Relaxed structures: BaTiO3

A uniaxial stress strained BaTiO3 along [100]. Positive strain is tensile. The atoms and the rest of the lattice relaxed, so that the only stress is the imposed one.

BaTiO3 (Amm2), -0.8% uniaxial strain along [100], relaxed in PBE (VASP):
{"group": "Amm2", "cell": {"a": 3.95, "b": 5.83, "c": 5.887}, "sites": [["Ba", "2a", 0, 0, 0.0085], ["O", "2a", 0, 0, 0.4825], ["O", "4e", 0.5, 0.2399, 0.7313], ["Ti", "2b", 0.5, 0, 0.5263]]}

BaTiO3 (Amm2), -1.6% uniaxial strain along [100], relaxed in PBE (VASP):
{"group": "Amm2", "cell": {"a": 3.918, "b": 5.854, "c": 5.917}, "sites": [["Ba", "2a", 0, 0, 0.0096], ["O", "2a", 0, 0, 0.4804], ["O", "4e", 0.5, 0.2388, 0.7311], ["Ti", "2b", 0.5, 0, 0.5278]]}

BaTiO3 (Amm2), -2.4% uniaxial strain along [100], relaxed in PBE (VASP):
{"group": "Amm2", "cell": {"a": 3.886, "b": 5.88, "c": 5.951}, "sites": [["Ba", "2a", 0, 0, 0.0108], ["O", "2a", 0, 0, 0.4781], ["O", "4e", 0.5, 0.2375, 0.7308], ["Ti", "2b", 0.5, 0, 0.5294]]}

BaTiO3 (Amm2), -2.4% uniaxial strain along [100], other dimensions held, relaxed in PBE (VASP):
{"group": "Amm2", "cell": {"a": 3.886, "b": 5.808, "c": 5.859}, "sites": [["Ba", "2a", 0, 0, 0.0076], ["O", "2a", 0, 0, 0.4809], ["O", "4e", 0.5, 0.2403, 0.7331], ["Ti", "2b", 0.5, 0, 0.5253]]}
